Relaxed structures from a DFT study of O on Te's site in MoTe2 (P63/mmc)

They can include metastable forms and reference structures, such as a clean host or a free molecule. Learned potentials proposed many of the starting structures, and made any amorphous part.

A periodic cell (Mo18OTe35), relaxed in r2SCAN+rVV10:
54
Lattice="10.6266 0 0 5.3133 9.2029 0 0 0 14.1809" pbc="T T T"
Te 1.787 1.016 1.738
Te 5.317 1.022 1.744
Te 8.845 1.014 1.738
Te 3.548 4.09 1.743
Te 7.086 4.09 1.744
Te 10.63 4.101 1.736
Te 5.316 7.155 1.743
Te 8.858 7.157 1.743
Te 12.403 7.157 1.743
Mo 3.542 2.04 3.538
Mo 7.082 2.04 3.539
Mo 10.625 2.038 3.512
Mo 5.312 5.107 3.541
Mo 8.853 5.107 3.536
Mo 12.397 5.106 3.536
Mo 7.082 8.174 3.537
Mo 10.625 8.172 3.536
Mo 14.167 8.173 3.539
Te 1.766 1.026 5.321
Te 5.317 1.021 5.332
Te 8.87 1.027 5.322
Te 3.542 4.089 5.335
Te 7.092 4.088 5.335
Te 10.631 4.078 5.32
Te 5.317 7.16 5.335
Te 8.857 7.155 5.332
Te 12.401 7.155 5.332
Te 3.464 2.027 8.828
Te 7.157 2.034 8.826
Te 8.916 5.041 8.823
Te 12.34 5.047 8.827
Te 5.311 5.109 8.794
Te 10.632 8.182 8.753
Te 14.198 8.245 8.825
Te 7.054 8.261 8.823
O 10.62 2.034 9.693
Mo 5.319 0.981 10.585
Mo 1.584 1.135 10.645
Mo 9.026 1.117 10.645
Mo 10.631 3.862 10.646
Mo 3.548 4.093 10.595
Mo 7.091 4.098 10.595
Mo 5.322 7.156 10.596
Mo 8.898 7.18 10.579
Mo 12.367 7.182 10.583
Te 3.517 2.022 12.361
Te 7.099 2.025 12.363
Te 5.315 5.109 12.399
Te 8.893 5.101 12.362
Te 12.364 5.098 12.362
Te 7.097 8.21 12.362
Te 10.63 8.18 12.402
Te 14.161 8.197 12.364
Te 10.613 2.03 12.678

A periodic cell (Mo18OTe35, charge +2), relaxed in r2SCAN+rVV10:
54
Lattice="10.6266 0 0 5.3133 9.2029 0 0 0 14.1809" pbc="T T T"
Te 5.286 1.04 1.797
Te 8.791 1.023 1.772
Te 3.529 4.127 1.803
Te 10.588 4.149 1.772
Te 5.269 7.162 1.802
Te 8.835 7.172 1.799
Te 1.733 1.044 1.946
Te 7.057 4.116 1.946
Te 12.357 7.175 1.942
Mo 7.05 1.945 3.648
Mo 3.641 2.148 3.638
Mo 10.42 2.167 3.592
Mo 12.361 5.005 3.648
Mo 7.048 8.024 3.643
Mo 14.225 8.25 3.644
Mo 5.193 5.182 3.674
Mo 8.927 5.191 3.651
Mo 10.489 8.256 3.656
Te 1.682 1.071 5.11
Te 12.366 7.172 5.34
Te 7.074 4.099 5.352
Te 5.281 1.044 5.482
Te 8.829 1.043 5.468
Te 3.508 4.103 5.489
Te 10.591 4.104 5.48
Te 5.276 7.185 5.491
Te 8.834 7.173 5.493
O 1.521 1.19 6.968
Te 3.426 2.044 8.837
Te 7.149 2.055 8.827
Te 12.322 5.036 8.827
Te 8.877 5.052 8.813
Te 10.606 8.193 8.824
Te 7.034 8.261 8.81
Te 14.186 8.259 8.822
Te 5.298 5.125 8.88
Mo 1.699 1.044 10.65
Mo 5.301 1.084 10.566
Mo 3.457 4.07 10.622
Mo 7.146 4.074 10.619
Mo 12.41 7.146 10.561
Mo 8.816 7.153 10.575
Mo 5.31 7.254 10.616
Mo 8.877 1.053 10.652
Mo 10.588 4.057 10.666
Te 10.618 8.198 12.337
Te 3.503 2.03 12.417
Te 7.074 2.03 12.421
Te 5.301 5.13 12.364
Te 8.857 5.143 12.437
Te 12.347 5.13 12.424
Te 7.092 8.211 12.43
Te 14.121 8.205 12.416
Te 10.596 2.049 12.454

A periodic cell (Mo18OTe35, charge -1, atomic moments summing to 1 μB), relaxed in r2SCAN+rVV10:
54
Lattice="10.6266 0 0 5.3133 9.2029 0 0 0 14.1809" pbc="T T T"
Te 1.787 1.016 1.739
Te 5.316 1.026 1.735
Te 8.844 1.014 1.741
Te 3.545 4.091 1.736
Te 7.088 4.091 1.734
Te 10.63 4.101 1.728
Te 5.315 7.157 1.736
Te 8.86 7.157 1.74
Te 12.401 7.158 1.739
Mo 3.546 2.041 3.536
Mo 7.078 2.044 3.537
Mo 10.627 2.046 3.51
Mo 5.314 5.111 3.533
Mo 8.858 5.106 3.534
Mo 12.394 5.106 3.534
Mo 7.082 8.174 3.535
Mo 10.627 8.182 3.534
Mo 14.17 8.172 3.538
Te 1.763 1.03 5.322
Te 5.317 1.026 5.333
Te 8.87 1.03 5.322
Te 3.543 4.091 5.332
Te 7.09 4.092 5.333
Te 10.631 4.077 5.328
Te 5.318 7.157 5.333
Te 8.858 7.155 5.33
Te 12.4 7.154 5.33
Te 3.425 2.03 8.836
Te 7.188 2.038 8.841
Te 5.313 5.098 8.806
Te 10.632 8.218 8.753
Te 14.224 8.245 8.802
Te 7.029 8.26 8.803
Te 8.957 5.064 8.872
Te 12.308 5.065 8.876
O 10.617 1.943 9.665
Mo 5.307 1.017 10.578
Mo 3.54 4.085 10.599
Mo 7.098 4.099 10.599
Mo 5.321 7.153 10.602
Mo 8.873 7.275 10.572
Mo 12.392 7.271 10.575
Mo 1.571 1.073 10.66
Mo 9.039 1.062 10.659
Mo 10.634 3.736 10.659
Te 8.931 5.135 12.322
Te 12.334 5.127 12.321
Te 3.5 2.022 12.36
Te 7.109 2.031 12.356
Te 5.316 5.097 12.397
Te 7.088 8.19 12.39
Te 10.632 8.216 12.39
Te 14.172 8.178 12.395
Te 10.615 1.98 12.697

A periodic cell (Mo18OTe35, charge +1, atomic moments summing to 0.7 μB), relaxed in r2SCAN+rVV10:
54
Lattice="10.6266 0 0 5.3133 9.2029 0 0 0 14.1809" pbc="T T T"
Te 5.294 1.036 1.725
Te 8.797 1.032 1.712
Te 3.519 4.128 1.723
Te 10.585 4.141 1.709
Te 5.262 7.171 1.725
Te 8.841 7.17 1.728
Te 7.056 4.117 1.846
Te 12.354 7.178 1.846
Te 1.729 1.043 1.853
Mo 3.628 2.138 3.544
Mo 10.442 2.156 3.524
Mo 7.049 1.972 3.563
Mo 12.36 5.03 3.562
Mo 5.202 5.178 3.568
Mo 8.906 5.179 3.565
Mo 7.049 8.04 3.551
Mo 10.508 8.246 3.573
Mo 14.2 8.24 3.563
Te 1.7 1.061 5.045
Te 7.06 4.112 5.292
Te 12.36 7.171 5.291
Te 8.822 1.046 5.39
Te 5.28 1.05 5.397
Te 3.515 4.11 5.398
Te 10.589 4.108 5.402
Te 5.272 7.177 5.4
Te 8.828 7.17 5.41
O 1.592 1.132 6.893
Te 3.448 2.053 8.897
Te 7.126 2.055 8.89
Te 8.869 5.063 8.877
Te 12.331 5.053 8.888
Te 7.037 8.244 8.879
Te 10.595 8.193 8.924
Te 14.176 8.252 8.89
Te 5.29 5.125 8.99
Mo 8.829 1.034 10.738
Mo 5.291 1.103 10.673
Mo 3.429 4.056 10.721
Mo 7.166 4.058 10.709
Mo 8.777 7.132 10.682
Mo 12.422 7.135 10.665
Mo 5.304 7.286 10.716
Mo 1.788 1 10.751
Mo 10.594 4.147 10.764
Te 10.614 2.053 12.447
Te 5.298 5.129 12.43
Te 10.604 8.192 12.411
Te 3.52 2.037 12.533
Te 7.069 2.033 12.514
Te 8.84 5.141 12.543
Te 12.357 5.143 12.537
Te 7.089 8.193 12.54
Te 14.114 8.208 12.51

A periodic cell (Mo38OTe75, charge -1, atomic moments summing to 1 μB), relaxed in r2SCAN+rVV10:
114
Lattice="-12.3977 -9.2029 0 -14.1688 6.1353 0 -7.0844 0 -14.1809" pbc="T T T"
Te -17.707 -8.182 -12.448
Te -26.565 -5.107 -12.428
Te -23.027 -5.112 -12.438
Te -19.484 -5.109 -12.448
Te -15.941 -5.112 -12.438
Te -28.338 -2.047 -12.438
Te -24.796 -2.047 -12.437
Te -21.254 -2.043 -12.436
Te -17.712 -2.045 -12.433
Te -14.17 -2.046 -12.432
Te -10.628 -2.046 -12.436
Te -26.569 1.025 -12.438
Te -23.027 1.024 -12.439
Te -19.481 1.024 -12.436
Te -15.948 1.016 -12.422
Te -12.39 1.018 -12.423
Te -8.862 1.022 -12.446
Te -21.252 4.091 -12.441
Te -17.706 4.09 -12.439
Mo -19.482 -7.158 -10.66
Mo -15.942 -7.158 -10.642
Mo -28.338 -4.088 -10.635
Mo -24.79 -4.09 -10.633
Mo -21.251 -4.093 -10.642
Mo -17.716 -4.095 -10.64
Mo -14.172 -4.092 -10.636
Mo -26.568 -1.022 -10.64
Mo -23.026 -1.021 -10.639
Mo -19.483 -1.02 -10.637
Mo -15.941 -1.028 -10.63
Mo -12.397 -1.028 -10.632
Mo -8.854 -1.019 -10.643
Mo -24.796 2.045 -10.639
Mo -21.254 2.048 -10.642
Mo -14.167 2.045 -10.636
Mo -10.619 2.047 -10.634
Mo -17.714 2.05 -10.633
Mo -19.48 5.116 -10.644
Te -17.721 -8.174 -8.85
Te -23.017 -5.112 -8.836
Te -19.484 -5.127 -8.845
Te -15.948 -5.116 -8.838
Te -12.399 -5.114 -8.841
Te -17.717 -2.052 -8.839
Te -28.342 -2.041 -8.841
Te -24.798 -2.043 -8.84
Te -21.255 -2.048 -8.843
Te -14.17 -2.05 -8.835
Te -10.621 -2.044 -8.841
Te -23.024 1.024 -8.842
Te -19.487 1.027 -8.84
Te -15.94 1.023 -8.837
Te -12.393 1.022 -8.838
Te -8.841 1.027 -8.845
Te -21.252 4.094 -8.845
Te -17.715 4.097 -8.839
Te -14.168 4.091 -8.839
Te -12.44 -7.139 -5.352
Te -24.768 -4.086 -5.37
Te -14.233 -4.085 -5.37
Te -10.655 -4.054 -5.372
Te -23.052 -1 -5.389
Te -19.502 -0.982 -5.396
Te -15.953 -0.997 -5.391
Te -12.411 -1.004 -5.366
Te -21.285 2.088 -5.357
Te -17.724 2.084 -5.369
Te -14.143 2.073 -5.373
Te -15.954 5.137 -5.373
Te -16.092 -7.161 -5.329
Te -21.165 -4.143 -5.288
Te -17.834 -4.143 -5.29
Te -8.833 -0.929 -5.34
Te -5.374 -0.929 -5.345
Te -10.505 2.043 -5.333
O -7.103 1.95 -4.48
Mo -14.226 -8.176 -3.571
Mo -23.021 -5.112 -3.556
Mo -15.982 -5.113 -3.556
Mo -12.436 -5.071 -3.577
Mo -8.901 -5.097 -3.579
Mo -24.801 -2.035 -3.578
Mo -14.205 -2.032 -3.578
Mo -10.645 -2.016 -3.57
Mo -7.102 -2.007 -3.55
Mo -21.268 -1.947 -3.584
Mo -17.74 -1.944 -3.584
Mo -19.502 1.049 -3.583
Mo -15.926 1.046 -3.587
Mo -12.374 1.038 -3.574
Mo -17.727 4.132 -3.576
Mo -14.162 4.12 -3.579
Mo -19.499 -5.454 -3.488
Mo -8.69 1.088 -3.486
Mo -5.518 1.084 -3.489
Te -16.004 -7.16 -1.774
Te -12.429 -7.139 -1.801
Te -24.787 -4.074 -1.77
Te -21.199 -4.063 -1.819
Te -17.8 -4.06 -1.819
Te -14.218 -4.071 -1.77
Te -10.66 -4.066 -1.779
Te -7.11 -4.076 -1.782
Te -23.051 -0.999 -1.77
Te -19.502 -0.979 -1.773
Te -15.956 -0.987 -1.777
Te -12.423 -1.005 -1.786
Te -8.882 -1.004 -1.756
Te -5.319 -1.005 -1.759
Te -10.597 2.043 -1.769
Te -17.716 2.068 -1.799
Te -14.159 2.069 -1.79
Te -15.947 5.127 -1.779
Te -7.101 1.992 -1.443

A periodic cell (Mo38OTe75), relaxed in r2SCAN+rVV10:
114
Lattice="-12.3977 -9.2029 0 -14.1688 6.1353 0 -7.0844 0 -14.1809" pbc="T T T"
Te -17.706 -8.183 -12.446
Te -26.565 -5.107 -12.421
Te -23.026 -5.113 -12.435
Te -19.482 -5.108 -12.449
Te -15.939 -5.113 -12.44
Te -28.338 -2.048 -12.435
Te -24.795 -2.047 -12.434
Te -21.254 -2.043 -12.436
Te -17.71 -2.043 -12.436
Te -14.169 -2.044 -12.433
Te -10.628 -2.046 -12.436
Te -26.567 1.023 -12.436
Te -23.025 1.023 -12.437
Te -19.48 1.025 -12.433
Te -15.947 1.019 -12.422
Te -12.391 1.019 -12.423
Te -8.861 1.021 -12.444
Te -21.252 4.09 -12.438
Te -17.708 4.09 -12.433
Mo -19.481 -7.158 -10.662
Mo -15.943 -7.158 -10.643
Mo -28.34 -4.088 -10.632
Mo -24.791 -4.089 -10.632
Mo -21.251 -4.092 -10.643
Mo -17.714 -4.093 -10.645
Mo -14.171 -4.091 -10.639
Mo -26.568 -1.023 -10.639
Mo -23.025 -1.022 -10.639
Mo -19.483 -1.022 -10.64
Mo -15.942 -1.028 -10.632
Mo -12.398 -1.027 -10.633
Mo -8.855 -1.02 -10.642
Mo -24.795 2.045 -10.639
Mo -21.255 2.046 -10.639
Mo -17.715 2.048 -10.631
Mo -14.168 2.044 -10.634
Mo -10.62 2.046 -10.635
Mo -19.482 5.116 -10.642
Te -17.721 -8.173 -8.852
Te -19.481 -5.126 -8.853
Te -23.016 -5.112 -8.839
Te -15.944 -5.115 -8.845
Te -12.397 -5.113 -8.844
Te -17.716 -2.053 -8.843
Te -28.342 -2.04 -8.841
Te -24.796 -2.042 -8.839
Te -21.253 -2.049 -8.845
Te -14.17 -2.05 -8.838
Te -10.621 -2.045 -8.842
Te -23.024 1.022 -8.842
Te -19.486 1.022 -8.841
Te -15.94 1.021 -8.837
Te -12.392 1.022 -8.839
Te -8.84 1.028 -8.849
Te -21.253 4.095 -8.844
Te -17.716 4.096 -8.838
Te -14.167 4.09 -8.837
Te -12.421 -7.159 -5.362
Te -24.77 -4.106 -5.365
Te -14.2 -4.107 -5.365
Te -10.621 -4.072 -5.363
Te -23.014 -1.041 -5.363
Te -19.489 -1.029 -5.375
Te -15.96 -1.043 -5.367
Te -12.396 -1.025 -5.372
Te -14.146 2.039 -5.366
Te -21.255 2.075 -5.366
Te -17.722 2.068 -5.368
Te -15.944 5.117 -5.372
Te -16.058 -7.173 -5.332
Te -21.187 -4.188 -5.333
Te -17.786 -4.187 -5.333
Te -8.814 -0.918 -5.335
Te -5.361 -0.916 -5.335
Te -10.515 2.029 -5.334
O -7.087 2.042 -4.45
Mo -14.199 -8.191 -3.569
Mo -23.006 -5.128 -3.553
Mo -15.965 -5.126 -3.553
Mo -12.408 -5.105 -3.575
Mo -8.848 -5.11 -3.577
Mo -24.8 -2.055 -3.575
Mo -21.232 -2.067 -3.571
Mo -17.741 -2.065 -3.573
Mo -14.176 -2.055 -3.576
Mo -10.623 -2.016 -3.57
Mo -7.087 -2.02 -3.555
Mo -19.489 1.028 -3.577
Mo -15.942 1.022 -3.583
Mo -12.371 1.008 -3.571
Mo -17.716 4.121 -3.572
Mo -14.162 4.09 -3.576
Mo -19.485 -5.333 -3.493
Mo -8.676 1.126 -3.492
Mo -5.504 1.129 -3.494
Te -15.976 -7.178 -1.769
Te -12.411 -7.159 -1.786
Te -24.79 -4.096 -1.77
Te -21.224 -4.112 -1.769
Te -17.748 -4.111 -1.77
Te -14.182 -4.095 -1.77
Te -10.624 -4.083 -1.787
Te -7.085 -4.081 -1.772
Te -23.02 -1.031 -1.787
Te -19.488 -1.021 -1.776
Te -15.957 -1.031 -1.79
Te -12.404 -1.028 -1.776
Te -8.858 -0.988 -1.768
Te -5.315 -0.987 -1.77
Te -14.16 2.037 -1.789
Te -10.599 2.025 -1.768
Te -17.713 2.056 -1.789
Te -15.938 5.109 -1.775
Te -7.089 2.041 -1.46

A periodic cell (Mo18OTe35), relaxed in HSE06:
54
Lattice="10.6266 0 0 5.3133 9.2029 0 0 0 14.1809" pbc="T T T"
Te 1.786 1.016 1.761
Te 5.316 1.022 1.767
Te 8.845 1.013 1.762
Te 3.547 4.09 1.766
Te 7.085 4.09 1.767
Te 10.63 4.1 1.759
Te 5.316 7.154 1.766
Te 8.857 7.156 1.766
Te 12.402 7.156 1.766
Mo 3.542 2.041 3.538
Mo 7.082 2.041 3.539
Mo 10.626 2.039 3.512
Mo 5.312 5.108 3.541
Mo 8.854 5.107 3.536
Mo 12.398 5.107 3.536
Mo 7.083 8.175 3.537
Mo 10.625 8.173 3.536
Mo 14.168 8.173 3.539
Te 1.765 1.026 5.298
Te 5.316 1.02 5.309
Te 8.869 1.026 5.299
Te 3.542 4.088 5.312
Te 7.091 4.088 5.312
Te 10.63 4.077 5.297
Te 5.317 7.16 5.312
Te 8.856 7.154 5.309
Te 12.4 7.154 5.308
Te 7.158 2.034 8.85
Te 8.917 5.041 8.846
Te 12.341 5.047 8.85
Te 5.312 5.11 8.817
Te 10.632 8.182 8.776
Te 14.199 8.246 8.848
Te 7.055 8.262 8.846
Te 3.465 2.028 8.851
O 10.621 2.034 9.716
Mo 5.318 0.98 10.585
Mo 1.583 1.135 10.645
Mo 9.025 1.116 10.645
Mo 10.631 3.861 10.646
Mo 3.547 4.093 10.595
Mo 7.091 4.097 10.595
Mo 5.322 7.156 10.596
Mo 8.897 7.179 10.579
Mo 12.366 7.181 10.583
Te 3.518 2.022 12.338
Te 7.1 2.026 12.339
Te 8.894 5.102 12.339
Te 12.365 5.098 12.339
Te 7.098 8.211 12.339
Te 14.161 8.197 12.341
Te 5.316 5.109 12.376
Te 10.631 8.18 12.379
Te 10.614 2.03 12.655

A periodic cell (Mo18OTe35, charge -1, net moment 1 μB), relaxed in HSE06:
54
Lattice="10.6266 0 0 5.3133 9.2029 0 0 0 14.1809" pbc="T T T"
Te 1.786 1.017 1.76
Te 5.317 1.026 1.762
Te 8.845 1.015 1.762
Te 3.545 4.091 1.762
Te 7.088 4.092 1.761
Te 10.63 4.1 1.753
Te 5.315 7.156 1.762
Te 8.86 7.158 1.766
Te 12.4 7.159 1.766
Mo 3.544 2.042 3.537
Mo 7.08 2.044 3.538
Mo 10.626 2.044 3.512
Mo 5.313 5.109 3.537
Mo 8.857 5.106 3.534
Mo 12.394 5.107 3.535
Mo 7.081 8.174 3.536
Mo 10.625 8.181 3.537
Mo 14.169 8.173 3.538
Te 1.765 1.028 5.298
Te 5.316 1.026 5.311
Te 8.868 1.029 5.298
Te 3.542 4.091 5.31
Te 7.091 4.091 5.311
Te 10.63 4.079 5.302
Te 5.317 7.157 5.311
Te 8.858 7.155 5.308
Te 12.4 7.156 5.308
Te 5.313 5.101 8.826
Te 10.638 8.221 8.773
Te 7.02 8.267 8.822
Te 14.225 8.251 8.824
Te 3.431 2.027 8.864
Te 7.184 2.039 8.871
Te 8.959 5.072 8.897
Te 12.316 5.07 8.894
O 10.617 1.935 9.678
Mo 5.308 1.01 10.581
Mo 3.546 4.086 10.596
Mo 7.097 4.103 10.597
Mo 5.318 7.154 10.601
Mo 8.853 7.277 10.565
Mo 12.405 7.265 10.576
Mo 1.567 1.076 10.66
Mo 9.041 1.064 10.659
Mo 10.641 3.723 10.652
Te 3.499 2.022 12.335
Te 7.11 2.031 12.33
Te 8.938 5.134 12.291
Te 12.337 5.124 12.297
Te 5.315 5.098 12.373
Te 7.081 8.194 12.372
Te 10.631 8.211 12.364
Te 14.173 8.184 12.374
Te 10.615 1.972 12.678

A periodic cell (Mo18OTe35, charge +2), relaxed in HSE06:
54
Lattice="10.6266 0 0 5.3133 9.2029 0 0 0 14.1809" pbc="T T T"
Te 5.285 1.039 1.831
Te 8.791 1.026 1.806
Te 3.526 4.122 1.837
Te 10.587 4.149 1.806
Te 5.273 7.161 1.837
Te 8.835 7.172 1.833
Te 1.733 1.042 1.974
Te 7.056 4.115 1.97
Te 12.36 7.176 1.964
Mo 3.63 2.14 3.649
Mo 10.429 2.16 3.604
Mo 14.219 8.246 3.649
Mo 7.049 1.954 3.65
Mo 12.36 5.013 3.652
Mo 5.196 5.178 3.676
Mo 8.918 5.187 3.654
Mo 7.047 8.036 3.655
Mo 10.497 8.252 3.661
Te 1.684 1.07 5.121
Te 7.073 4.101 5.339
Te 12.368 7.172 5.33
Te 8.822 1.044 5.448
Te 5.288 1.045 5.462
Te 3.508 4.106 5.47
Te 10.589 4.11 5.459
Te 5.273 7.182 5.471
Te 8.837 7.168 5.472
O 1.521 1.183 6.943
Te 7.134 2.059 8.845
Te 8.868 5.069 8.829
Te 12.328 5.05 8.847
Te 7.041 8.239 8.827
Te 10.6 8.196 8.837
Te 14.182 8.248 8.839
Te 3.441 2.046 8.854
Te 5.3 5.126 8.9
Mo 1.725 1.026 10.636
Mo 8.864 1.046 10.633
Mo 5.3 1.081 10.564
Mo 3.461 4.07 10.619
Mo 7.144 4.077 10.617
Mo 8.819 7.154 10.579
Mo 12.403 7.154 10.559
Mo 5.308 7.251 10.617
Mo 10.588 4.08 10.651
Te 5.299 5.129 12.343
Te 10.615 8.199 12.317
Te 3.506 2.023 12.391
Te 7.079 2.027 12.39
Te 10.602 2.047 12.393
Te 8.864 5.142 12.414
Te 12.34 5.135 12.395
Te 7.095 8.207 12.407
Te 14.118 8.214 12.387

A periodic cell (Mo18OTe35, charge +1, net moment 1 μB), relaxed in HSE06:
54
Lattice="10.6266 0 0 5.3133 9.2029 0 0 0 14.1809" pbc="T T T"
Te 10.586 4.142 1.748
Te 5.287 1.039 1.768
Te 8.796 1.03 1.753
Te 3.519 4.123 1.766
Te 5.268 7.167 1.767
Te 8.837 7.171 1.769
Te 1.731 1.044 1.902
Te 7.056 4.113 1.891
Te 12.359 7.177 1.893
Mo 10.442 2.153 3.549
Mo 7.047 1.966 3.582
Mo 3.623 2.137 3.574
Mo 12.359 5.024 3.582
Mo 5.198 5.178 3.588
Mo 8.906 5.18 3.581
Mo 7.047 8.047 3.578
Mo 10.504 8.248 3.59
Mo 14.208 8.241 3.583
Te 1.7 1.063 5.069
Te 7.06 4.11 5.28
Te 12.363 7.173 5.279
Te 5.283 1.049 5.395
Te 8.818 1.047 5.386
Te 3.514 4.114 5.396
Te 10.585 4.113 5.396
Te 5.273 7.173 5.397
Te 8.829 7.167 5.402
O 1.585 1.137 6.893
Te 3.475 2.05 8.887
Te 7.101 2.052 8.888
Te 8.855 5.083 8.868
Te 12.345 5.078 8.88
Te 7.052 8.224 8.871
Te 14.159 8.23 8.888
Te 5.293 5.129 9.006
Te 10.593 8.18 8.958
Mo 1.838 0.972 10.713
Mo 8.785 1.012 10.706
Mo 5.294 1.11 10.66
Mo 3.423 4.048 10.693
Mo 7.177 4.046 10.686
Mo 10.591 4.225 10.743
Mo 8.754 7.116 10.674
Mo 12.441 7.127 10.662
Mo 5.304 7.31 10.69
Te 10.616 2.058 12.336
Te 5.298 5.133 12.368
Te 10.599 8.182 12.368
Te 3.524 2.031 12.496
Te 7.069 2.028 12.483
Te 8.825 5.14 12.525
Te 12.377 5.143 12.516
Te 7.086 8.197 12.508
Te 14.117 8.214 12.48

A periodic cell (Mo18OTe35), relaxed in DD-RSH-CAM:
54
Lattice="10.6266 0 0 5.3133 9.2029 0 0 0 14.1809" pbc="T T T"
Te 1.786 1.016 1.757
Te 5.317 1.022 1.763
Te 8.845 1.014 1.758
Te 3.548 4.09 1.762
Te 7.085 4.09 1.763
Te 10.63 4.1 1.755
Te 5.316 7.155 1.762
Te 8.857 7.156 1.762
Te 12.402 7.156 1.762
Mo 3.542 2.041 3.538
Mo 7.082 2.041 3.539
Mo 10.626 2.039 3.512
Mo 5.312 5.108 3.541
Mo 8.854 5.107 3.536
Mo 12.398 5.107 3.536
Mo 7.083 8.175 3.537
Mo 10.625 8.173 3.536
Mo 14.168 8.173 3.539
Te 1.765 1.026 5.302
Te 5.317 1.02 5.313
Te 8.869 1.026 5.303
Te 3.542 4.088 5.316
Te 7.091 4.088 5.316
Te 10.63 4.078 5.301
Te 5.317 7.16 5.316
Te 8.856 7.154 5.313
Te 12.4 7.154 5.312
Te 3.464 2.028 8.847
Te 7.158 2.034 8.845
Te 8.916 5.041 8.842
Te 12.341 5.047 8.846
Te 5.312 5.11 8.813
Te 10.632 8.182 8.772
Te 14.199 8.246 8.844
Te 7.055 8.262 8.842
O 10.621 2.034 9.712
Mo 5.318 0.981 10.585
Mo 1.583 1.135 10.645
Mo 9.025 1.116 10.645
Mo 10.631 3.861 10.646
Mo 3.547 4.093 10.595
Mo 7.091 4.097 10.595
Mo 5.322 7.156 10.596
Mo 8.897 7.179 10.579
Mo 12.366 7.181 10.583
Te 3.518 2.022 12.342
Te 7.1 2.025 12.344
Te 8.893 5.102 12.343
Te 12.365 5.098 12.343
Te 7.098 8.21 12.343
Te 14.161 8.197 12.345
Te 5.316 5.109 12.38
Te 10.631 8.18 12.383
Te 10.614 2.03 12.659

A periodic cell (Mo18OTe35, charge -1, net moment 1 μB), relaxed in DD-RSH-CAM:
54
Lattice="10.6266 0 0 5.3133 9.2029 0 0 0 14.1809" pbc="T T T"
Te 10.63 4.101 1.748
Te 1.787 1.017 1.756
Te 5.317 1.026 1.758
Te 8.845 1.015 1.758
Te 3.545 4.091 1.758
Te 7.088 4.092 1.757
Te 5.316 7.156 1.759
Te 8.86 7.158 1.762
Te 12.4 7.159 1.762
Mo 3.544 2.042 3.537
Mo 7.079 2.044 3.538
Mo 10.626 2.044 3.511
Mo 5.313 5.109 3.537
Mo 8.857 5.106 3.534
Mo 12.394 5.106 3.535
Mo 7.081 8.174 3.536
Mo 10.625 8.18 3.537
Mo 14.169 8.173 3.539
Te 1.765 1.028 5.302
Te 5.317 1.026 5.315
Te 8.869 1.029 5.302
Te 3.542 4.091 5.315
Te 7.092 4.092 5.316
Te 10.63 4.079 5.306
Te 5.317 7.157 5.316
Te 8.858 7.155 5.312
Te 12.4 7.156 5.312
Te 5.312 5.102 8.822
Te 10.639 8.218 8.769
Te 7.018 8.27 8.817
Te 14.227 8.255 8.819
Te 3.43 2.026 8.859
Te 7.185 2.037 8.867
Te 8.957 5.068 8.888
Te 12.317 5.066 8.887
O 10.616 1.939 9.681
Mo 5.307 1.01 10.579
Mo 3.547 4.086 10.595
Mo 7.097 4.104 10.597
Mo 5.317 7.156 10.601
Mo 8.848 7.269 10.563
Mo 12.412 7.26 10.575
Mo 1.563 1.08 10.661
Mo 9.044 1.067 10.659
Mo 10.639 3.725 10.652
Te 3.5 2.022 12.338
Te 7.11 2.03 12.332
Te 8.934 5.132 12.298
Te 12.339 5.122 12.302
Te 5.314 5.099 12.377
Te 7.08 8.194 12.375
Te 10.631 8.209 12.366
Te 14.174 8.187 12.378
Te 10.614 1.975 12.69

A periodic cell (Mo18OTe35, charge +2), relaxed in DD-RSH-CAM:
54
Lattice="10.6266 0 0 5.3133 9.2029 0 0 0 14.1809" pbc="T T T"
Te 5.284 1.041 1.822
Te 8.792 1.028 1.798
Te 3.525 4.124 1.828
Te 10.586 4.15 1.799
Te 5.272 7.163 1.827
Te 8.835 7.173 1.825
Te 1.732 1.044 1.967
Te 7.056 4.117 1.967
Te 12.359 7.177 1.961
Mo 7.049 1.952 3.647
Mo 3.629 2.141 3.645
Mo 10.43 2.16 3.603
Mo 12.359 5.012 3.649
Mo 14.219 8.247 3.645
Mo 5.195 5.179 3.672
Mo 8.919 5.188 3.652
Mo 7.047 8.035 3.65
Mo 10.495 8.253 3.658
Te 1.688 1.067 5.118
Te 7.073 4.099 5.336
Te 12.367 7.173 5.326
Te 5.287 1.045 5.463
Te 8.823 1.043 5.451
Te 3.508 4.106 5.472
Te 10.59 4.109 5.462
Te 5.273 7.182 5.473
Te 8.838 7.169 5.475
O 1.534 1.173 6.932
Te 7.138 2.058 8.843
Te 12.325 5.047 8.845
Te 8.872 5.065 8.827
Te 7.037 8.247 8.824
Te 10.6 8.196 8.835
Te 14.182 8.252 8.839
Te 3.433 2.046 8.85
Te 5.3 5.126 8.904
Mo 1.722 1.029 10.645
Mo 8.865 1.048 10.642
Mo 5.298 1.082 10.564
Mo 3.457 4.068 10.625
Mo 7.149 4.075 10.621
Mo 8.818 7.154 10.579
Mo 12.403 7.152 10.561
Mo 5.309 7.257 10.621
Mo 10.589 4.076 10.66
Te 5.301 5.128 12.347
Te 10.616 8.2 12.319
Te 3.506 2.022 12.399
Te 7.077 2.025 12.398
Te 10.601 2.047 12.407
Te 8.864 5.144 12.422
Te 12.34 5.134 12.405
Te 7.097 8.207 12.415
Te 14.117 8.213 12.395
